Relaxed structures: SrSnP2O8

In SrSnP2O8, every P atom was replaced by N or Sb. Each began in the structure of SrSnP2O8, and the atoms and the lattice relaxed within its symmetry.

SrSnP2O8 (C2/m), relaxed in r2SCAN+D3(BJ)-ATM:
{"group": "C2/m", "cell": {"a": 8.021, "b": 5.255, "c": 7.506, "beta": 93.77}, "sites": [["O", "4i", 0.199, 0.5, 0.1], ["O", "4i", 0.2472, 0, 0.5545], ["O", "8j", 0.0179, 0.2591, 0.2968], ["P", "4i", 0.1295, 0.5, 0.2812], ["Sn", "2c", 0, 0, 0.5], ["Sr", "2a", 0, 0, 0]]}

SrSnN2O8 (C2/m), unstable to distortion according to a learned potential, relaxed in r2SCAN+D3(BJ)-ATM:
{"group": "C2/m", "cell": {"a": 7.563, "b": 4.917, "c": 7.515, "beta": 96.63}, "sites": [["N", "4i", 0.1194, 0.5, 0.286], ["O", "4i", 0.1895, 0.5, 0.1349], ["O", "4i", 0.2274, 0.5, 0.4424], ["O", "8j", 0.0062, 0.2699, 0.2879], ["Sn", "2c", 0, 0, 0.5], ["Sr", "2a", 0, 0, 0]]}

SrSnSb2O8 (C2/m), relaxed in PBEsol (doubtful: two programs disagree under PBEsol):
{"group": "C2/m", "cell": {"a": 8.031, "b": 5.944, "c": 7.589, "beta": 93.55}, "sites": [["O", "4i", 0.1934, 0.5, 0.0469], ["O", "4i", 0.248, 0.5, 0.4883], ["O", "8j", 0.0079, 0.2278, 0.7104], ["Sb", "4i", 0.117, 0.5, 0.2723], ["Sn", "2c", 0, 0, 0.5], ["Sr", "2a", 0, 0, 0]]}

SrSnSb2O8 (C2/m), relaxed in r2SCAN+D3(BJ)-ATM:
{"group": "C2/m", "cell": {"a": 7.974, "b": 5.952, "c": 7.537, "beta": 94.23}, "sites": [["O", "4i", 0.1891, 0.5, 0.0448], ["O", "4i", 0.2476, 0.5, 0.4854], ["O", "8j", 0.0097, 0.2285, 0.7096], ["Sb", "4i", 0.1123, 0.5, 0.27], ["Sn", "2c", 0, 0, 0.5], ["Sr", "2a", 0, 0, 0]]}
